Relaxed structures: LiCo2O4

In LiCo2O4, every Co atom was replaced by Mg or V. Each began in the structure of LiCo2O4, and the atoms and the lattice relaxed within its symmetry.

LiMg2O4 (Imma), unstable to distortion according to a learned potential, relaxed in PBEsol:
{"group": "Imma", "cell": {"a": 4.276, "b": 6.632, "c": 9.574}, "sites": [["Li", "4c", 0.25, 0.25, 0.25], ["Mg", "4a", 0, 0, 0], ["Mg", "4e", 0, 0.25, 0.6468], ["O", "8h", 0, 0.018, 0.7719], ["O", "8i", 0.2391, 0.25, 0.4732]]}
